Relaxed structures: Cd3Zn3S5Se

In Cd3Zn3S5Se, every Zn atom was replaced by Mg, Hg or Pb. Each began in the structure of Cd3Zn3S5Se, and the atoms and the lattice relaxed within its symmetry.

Cd3Zn3S5Se (P3m1), relaxed in r2SCAN (VASP):
{"group": "P3m1", "cell": {"a": 4.003, "c": 19.85}, "sites": [["Cd", "1a", 0, 0, 0.5098], ["Cd", "1b", "1/3", "2/3", 0.1556], ["Cd", "1c", "2/3", "1/3", 0.3328], ["S", "1a", 0, 0, 0.3825], ["S", "1b", "1/3", "2/3", 0.0277], ["S", "1b", "1/3", "2/3", 0.5589], ["S", "1c", "2/3", "1/3", 0.2055], ["S", "1c", "2/3", "1/3", 0.7106], ["Se", "1a", 0, 0, 0.8697], ["Zn", "1a", 0, 0, 0.993], ["Zn", "1b", "1/3", "2/3", 0.6759], ["Zn", "1c", "2/3", "1/3", 0.8279]]}

Cd3Pb3S5Se (P3m1), unstable to distortion according to a learned potential, relaxed in PBEsol (VASP):
{"group": "P3m1", "cell": {"a": 4.174, "c": 23.338}, "sites": [["Cd", "1a", 0, 0, 0.4752], ["Cd", "1b", "1/3", "2/3", 0.1915], ["Cd", "1c", "2/3", "1/3", 0.3334], ["Pb", "1a", 0, 0, 0.0235], ["Pb", "1b", "1/3", "2/3", 0.6382], ["Pb", "1c", "2/3", "1/3", 0.8247], ["S", "1a", 0, 0, 0.3645], ["S", "1b", "1/3", "2/3", 0.0805], ["S", "1b", "1/3", "2/3", 0.5083], ["S", "1c", "2/3", "1/3", 0.2223], ["S", "1c", "2/3", "1/3", 0.6967], ["Se", "1a", 0, 0, 0.8911]]}
